Crystal record: Al3NiCu2 (P4mm)

Al3NiCu2 was derived from Co3NiCu2 (P4mm; itself made from Co by substitution) by replacing Co by Al.

The geometry is from r2SCAN (VASP, 500 eV cutoff) under symmetry constraints. Values from the machine-learned potential PET-OMat-S follow a separate relaxation.

Computing times, on virtual CPUs of a shared Intel Xeon server
Method | k-points | One run
r2SCAN (VASP) | 15×15×4 | not given
r2SCAN (GPAW) | 15×15×4 | 3.5 min on 8 CPUs
r2SCAN-L (VASP) | 15×15×4 | not given
revTPSS (VASP) | 15×15×4 | not given
PET-OMat-S | n/a | under 1 s on 1 CPU
One run is the wall time to compute the 6-atom cell from scratch, at fixed geometry with those k-points, plus any analysis of its bands, orbitals and charges, which differs between methods.

The cell's proportions changed by 64% as it relaxed. A machine-learned potential finds that this structure, once disturbed, distorts and gains at least 9 meV per atom. The properties listed below are for a state with no moment on Ni. The density of states is a broadened average over interpolated bands, and can be 20% or more from the value at the Fermi level itself.

Method | Formation energy (eV/atom) | Volume per atom (Å³) | Density of states at E_F (states/eV per atom)
r2SCAN | −0.332 | 12.63 | 0.17
PET-OMat-S | −0.307 | 12.98 | n/a

It has no band gap in r2SCAN. The force field EAM has no result, as it relaxes the crystal to another structure.

At 0 K, PET-OMat-S finds almost no stiffness against one strain.

The crystal is tetragonal (P4mm). Its primitive cell in fractional coordinates:
a, b, c = 3.038, 3.038, 8.209 Å; α, β, γ = 90°, 90°, 90°
Al 0 0 0.0045
Al 0.5 0.5 0.4829
Al 0 0 0.6833
Ni 0.5 0.5 0.8294
Cu 0.5 0.5 0.1675
Cu 0 0 0.3324